In5Ga3Te8 (P3m1)

In5Ga3Te8 was derived from In5Ga3Se8 (P3m1; itself made from InSe by substitution) by replacing Se by Te.

How was it computed?
The geometry is from r2SCAN+D3(BJ) (VASP, 450 eV cutoff) under symmetry constraints. Single-point runs followed with the hybrid HSE06@PBE (GPAW).

Computing times, on virtual CPUs of a shared Intel Xeon server
Method | k-points | One run
r2SCAN+D3(BJ) (VASP) | 7×7×1 | not given
r2SCAN+D3(BJ) (GPAW) | 7×7×1 | 14 min on 8 CPUs
r2SCAN (GPAW) | 7×7×1 | 17 min on 8 CPUs
HSE06@PBE (GPAW) | 4×4×1 | 3.1 min on 6 CPUs
One run is the wall time to compute the 16-atom cell from scratch, at fixed geometry with those k-points, plus any analysis of its bands, orbitals and charges, which differs between methods.

Spin-orbit coupling is left out of the properties listed below, though the crystal holds Te.

Where are the atoms?
Trigonal, P3m1 (No. 156), with a = 4.220 Å, c = 35.053 Å
Ga 1a (0, 0, 0.7097), 1b (1/3, 2/3, 0.9576), 1b (1/3, 2/3, 0.5435)
Te 1c (2/3, 1/3, 0.4284), 1c (2/3, 1/3, 0.0727), 1b (1/3, 2/3, 0.3307), 1b (1/3, 2/3, 0.1700), 1c (2/3, 1/3, 0.9233), 1c (2/3, 1/3, 0.5778), 1b (1/3, 2/3, 0.8247), 1b (1/3, 2/3, 0.6755)
In 1a (0, 0, 0.2899), 1a (0, 0, 0.2108), 1b (1/3, 2/3, 0.4691), 1b (1/3, 2/3, 0.0320), 1a (0, 0, 0.7841)

What is known of its stability?
At 0 K, the machine-learned potential MACE-MPA-0+D3(BJ) finds no imaginary vibration in a supercell of 64 atoms.

What does the calculation predict?
Method | Band gap (eV) | Formation energy (eV/atom) | Volume per atom (Å³) | Harmonic-mean hole mass (m_e)
r2SCAN+D3(BJ) | 0.56 | −0.417 | 33.79 | 0.18
HSE06@PBE | 0.72 | n/a | n/a | n/a

In r2SCAN+D3(BJ) the gap is direct; the valence edge is mainly Te p. Local-orbital LDA in the program GPAW disagrees on the band gap, giving 0.06 eV. LDA in the program GPAW disagrees on the band gap, giving 0.06 eV.